Relaxed structures: Hf3Pd3Zn2

In Hf3Pd3Zn2, one Zn atom in 8 was replaced by Ni, Cu or In. All runs used one cell of 32 atoms, in which the atoms and the lattice relaxed.

Hf3Pd3Zn2 (P63/mcm), relaxed in r2SCAN:
{"group": "P6_3/mcm", "cell": {"a": 7.84, "c": 5.186}, "sites": [["Hf", "6g", 0, 0.2508, 0.25], ["Pd", "6g", 0, 0.3978, 0.75], ["Zn", "4d", "1/3", "2/3", 0]]}

Hf3Pd3Zn2 (P63/mcm), relaxed in PBEsol:
{"group": "P6_3/mcm", "cell": {"a": 7.798, "c": 5.138}, "sites": [["Hf", "6g", 0, 0.2505, 0.25], ["Pd", "6g", 0, 0.3987, 0.75], ["Zn", "4d", "1/3", "2/3", 0]]}

Hf3Pd3Zn2 (P63/mcm), relaxed in r2SCAN+rVV10:
{"group": "P6_3/mcm", "cell": {"a": 7.807, "c": 5.165}, "sites": [["Hf", "6g", 0, 0.2504, 0.25], ["Pd", "6g", 0, 0.3984, 0.75], ["Zn", "4d", "1/3", "2/3", 0]]}

Hf3Pd3Zn2 (P63/mcm), relaxed in HSE06:
{"group": "P6_3/mcm", "cell": {"a": 7.87, "c": 5.211}, "sites": [["Hf", "6g", 0, 0.25, 0.75], ["Pd", "6g", 0, 0.3976, 0.25], ["Zn", "4d", "1/3", "2/3", 0]]}

Hf3Pd3Zn2 (P63/mcm), relaxed in HSEsol:
{"group": "P6_3/mcm", "cell": {"a": 7.798, "c": 5.156}, "sites": [["Hf", "6g", 0, 0.2506, 0.25], ["Pd", "6g", 0, 0.3983, 0.75], ["Zn", "4d", "1/3", "2/3", 0]]}

Ni substituting for Zn in Hf3Pd3Zn2 (P63/mcm), 1 in 8, relaxed in r2SCAN:
{"group": "P312", "cell": {"a": 7.838, "c": 10.333}, "sites": [["Hf", "6l", 0.0004, 0.2508, 0.6259], ["Hf", "6l", 0.0012, 0.2541, 0.1243], ["Ni", "1c", "1/3", "2/3", 0], ["Pd", "6l", 0.0005, 0.3982, 0.3756], ["Pd", "6l", 0.0011, 0.3973, 0.8751], ["Zn", "1d", "1/3", "2/3", 0.5], ["Zn", "1e", "2/3", "1/3", 0], ["Zn", "1f", "2/3", "1/3", 0.5], ["Zn", "2h", "1/3", "2/3", 0.2427], ["Zn", "2i", "2/3", "1/3", 0.249]]}

Ni substituting for Zn in Hf3Pd3Zn2 (P63/mcm), 1 in 8, relaxed in PBEsol:
{"group": "P312", "cell": {"a": 7.794, "c": 10.243}, "sites": [["Hf", "6l", 0.0004, 0.2504, 0.6258], ["Hf", "6l", 0.0013, 0.2536, 0.1243], ["Ni", "1c", "1/3", "2/3", 0], ["Pd", "6l", 0.0004, 0.399, 0.3755], ["Pd", "6l", 0.0012, 0.3983, 0.8751], ["Zn", "1d", "1/3", "2/3", 0.5], ["Zn", "1e", "2/3", "1/3", 0], ["Zn", "1f", "2/3", "1/3", 0.5], ["Zn", "2h", "1/3", "2/3", 0.2434], ["Zn", "2i", "2/3", "1/3", 0.249]]}

Ni substituting for Zn in Hf3Pd3Zn2 (P63/mcm), 1 in 8, relaxed in r2SCAN+rVV10:
{"group": "P312", "cell": {"a": 7.804, "c": 10.29}, "sites": [["Hf", "6l", 0.0005, 0.2505, 0.6258], ["Hf", "6l", 0.001, 0.2534, 0.1243], ["Ni", "1c", "1/3", "2/3", 0], ["Pd", "6l", 0.0005, 0.3988, 0.3755], ["Pd", "6l", 0.0013, 0.398, 0.8752], ["Zn", "1d", "1/3", "2/3", 0.5], ["Zn", "1e", "2/3", "1/3", 0], ["Zn", "1f", "2/3", "1/3", 0.5], ["Zn", "2h", "1/3", "2/3", 0.2431], ["Zn", "2i", "2/3", "1/3", 0.2489]]}

Ni substituting for Zn in Hf3Pd3Zn2 (P63/mcm), 1 in 8, relaxed in HSE06:
{"group": "P312", "cell": {"a": 7.87, "c": 10.374}, "sites": [["Hf", "6l", 0.0008, 0.2501, 0.6261], ["Hf", "6l", 0.001, 0.2537, 0.124], ["Ni", "1c", "1/3", "2/3", 0], ["Pd", "6l", 0.0004, 0.3978, 0.3757], ["Pd", "6l", 0.0014, 0.3967, 0.875], ["Zn", "1d", "1/3", "2/3", 0.5], ["Zn", "1e", "2/3", "1/3", 0], ["Zn", "1f", "2/3", "1/3", 0.5], ["Zn", "2h", "1/3", "2/3", 0.2417], ["Zn", "2i", "2/3", "1/3", 0.2488]]}

Cu substituting for Zn in Hf3Pd3Zn2 (P63/mcm), 1 in 8, relaxed in r2SCAN:
{"group": "P312", "cell": {"a": 7.84, "c": 10.35}, "sites": [["Cu", "1c", "1/3", "2/3", 0], ["Hf", "6l", 0.0001, 0.2508, 0.6252], ["Hf", "6l", 0.0006, 0.2522, 0.1246], ["Pd", "6l", 0.0003, 0.3971, 0.875], ["Pd", "6l", 0.0004, 0.3981, 0.3751], ["Zn", "1d", "1/3", "2/3", 0.5], ["Zn", "1e", "2/3", "1/3", 0], ["Zn", "1f", "2/3", "1/3", 0.5], ["Zn", "2h", "1/3", "2/3", 0.2458], ["Zn", "2i", "2/3", "1/3", 0.2498]]}

Cu substituting for Zn in Hf3Pd3Zn2 (P63/mcm), 1 in 8, relaxed in PBEsol:
{"group": "P312", "cell": {"a": 7.797, "c": 10.255}, "sites": [["Cu", "1c", "1/3", "2/3", 0], ["Hf", "6l", 0.001, 0.2521, 0.1246], ["Hf", "6l", 0.2504, 0.0001, 0.6252], ["Pd", "6l", 0.0002, 0.3979, 0.875], ["Pd", "6l", 0.0005, 0.399, 0.3751], ["Zn", "1d", "1/3", "2/3", 0.5], ["Zn", "1e", "2/3", "1/3", 0], ["Zn", "1f", "2/3", "1/3", 0.5], ["Zn", "2h", "1/3", "2/3", 0.246], ["Zn", "2i", "2/3", "1/3", 0.2498]]}

Cu substituting for Zn in Hf3Pd3Zn2 (P63/mcm), 1 in 8, relaxed in r2SCAN+rVV10:
{"group": "P312", "cell": {"a": 7.807, "c": 10.306}, "sites": [["Cu", "1c", "1/3", "2/3", 0], ["Hf", "6l", 0.0001, 0.2504, 0.6252], ["Hf", "6l", 0.0006, 0.2517, 0.1246], ["Pd", "6l", 0.0003, 0.3977, 0.875], ["Pd", "6l", 0.0004, 0.3987, 0.3751], ["Zn", "1d", "1/3", "2/3", 0.5], ["Zn", "1e", "2/3", "1/3", 0], ["Zn", "1f", "2/3", "1/3", 0.5], ["Zn", "2h", "1/3", "2/3", 0.246], ["Zn", "2i", "2/3", "1/3", 0.2498]]}

Cu substituting for Zn in Hf3Pd3Zn2 (P63/mcm), 1 in 8, relaxed in HSE06:
{"group": "P312", "cell": {"a": 7.871, "c": 10.398}, "sites": [["Cu", "1c", "1/3", "2/3", 0], ["Hf", "6l", 0.0006, 0.2502, 0.6252], ["Hf", "6l", 0.2509, 0.0001, 0.1246], ["Pd", "6l", 0.0001, 0.3976, 0.3751], ["Pd", "6l", 0.0004, 0.3967, 0.8748], ["Zn", "1d", "1/3", "2/3", 0.5], ["Zn", "1e", "2/3", "1/3", 0], ["Zn", "1f", "2/3", "1/3", 0.5], ["Zn", "2h", "1/3", "2/3", 0.2459], ["Zn", "2i", "2/3", "1/3", 0.2498]]}

In substituting for Zn in Hf3Pd3Zn2 (P63/mcm), 1 in 8, relaxed in r2SCAN:
{"group": "P312", "cell": {"a": 7.866, "c": 10.426}, "sites": [["Hf", "6l", 0.0001, 0.2507, 0.6245], ["Hf", "6l", 0.2506, 0.0009, 0.1258], ["In", "1c", "1/3", "2/3", 0], ["Pd", "6l", 0.3978, 0.0007, 0.3755], ["Pd", "6l", 0.3992, 0.0049, 0.8716], ["Zn", "1d", "1/3", "2/3", 0.5], ["Zn", "1e", "2/3", "1/3", 0], ["Zn", "1f", "2/3", "1/3", 0.5], ["Zn", "2h", "1/3", "2/3", 0.2583], ["Zn", "2i", "2/3", "1/3", 0.2511]]}

In substituting for Zn in Hf3Pd3Zn2 (P63/mcm), 1 in 8, relaxed in PBEsol:
{"group": "P312", "cell": {"a": 7.823, "c": 10.334}, "sites": [["Hf", "6l", 0.0003, 0.2504, 0.6245], ["Hf", "6l", 0.2505, 0.0011, 0.1257], ["In", "1c", "1/3", "2/3", 0], ["Pd", "6l", 0.3986, 0.0008, 0.3755], ["Pd", "6l", 0.3999, 0.0048, 0.8715], ["Zn", "1d", "1/3", "2/3", 0.5], ["Zn", "1e", "2/3", "1/3", 0], ["Zn", "1f", "2/3", "1/3", 0.5], ["Zn", "2h", "1/3", "2/3", 0.2583], ["Zn", "2i", "2/3", "1/3", 0.2512]]}

In substituting for Zn in Hf3Pd3Zn2 (P63/mcm), 1 in 8, relaxed in r2SCAN+rVV10:
{"group": "P312", "cell": {"a": 7.834, "c": 10.381}, "sites": [["Hf", "6l", 0.0001, 0.2503, 0.6245], ["Hf", "6l", 0.2502, 0.0009, 0.1258], ["In", "1c", "1/3", "2/3", 0], ["Pd", "6l", 0.3984, 0.0007, 0.3755], ["Pd", "6l", 0.3999, 0.005, 0.8716], ["Zn", "1d", "1/3", "2/3", 0.5], ["Zn", "1e", "2/3", "1/3", 0], ["Zn", "1f", "2/3", "1/3", 0.5], ["Zn", "2h", "1/3", "2/3", 0.2582], ["Zn", "2i", "2/3", "1/3", 0.2512]]}

In substituting for Zn in Hf3Pd3Zn2 (P63/mcm), 1 in 8, relaxed in HSE06:
{"group": "P312", "cell": {"a": 7.896, "c": 10.465}, "sites": [["Hf", "6l", 0.25, 0.0003, 0.6248], ["Hf", "6l", 0.2504, 0.0006, 0.1256], ["In", "1c", "1/3", "2/3", 0], ["Pd", "6l", 0.3975, 0.0004, 0.3756], ["Pd", "6l", 0.3988, 0.0044, 0.8719], ["Zn", "1d", "1/3", "2/3", 0.5], ["Zn", "1e", "2/3", "1/3", 0], ["Zn", "1f", "2/3", "1/3", 0.5], ["Zn", "2h", "1/3", "2/3", 0.2573], ["Zn", "2i", "2/3", "1/3", 0.2507]]}

In substituting for Zn in Hf3Pd3Zn2 (P63/mcm), 1 in 8, relaxed in HSEsol:
{"group": "P312", "cell": {"a": 7.823, "c": 10.357}, "sites": [["Hf", "6l", 0.2506, 0.0001, 0.6248], ["Hf", "6l", 0.2512, 0.0008, 0.1256], ["In", "1c", "1/3", "2/3", 0], ["Pd", "6l", 0.3983, 0.0005, 0.3756], ["Pd", "6l", 0.3995, 0.0044, 0.8718], ["Zn", "1d", "1/3", "2/3", 0.5], ["Zn", "1e", "2/3", "1/3", 0], ["Zn", "1f", "2/3", "1/3", 0.5], ["Zn", "2h", "1/3", "2/3", 0.2574], ["Zn", "2i", "2/3", "1/3", 0.2508]]}
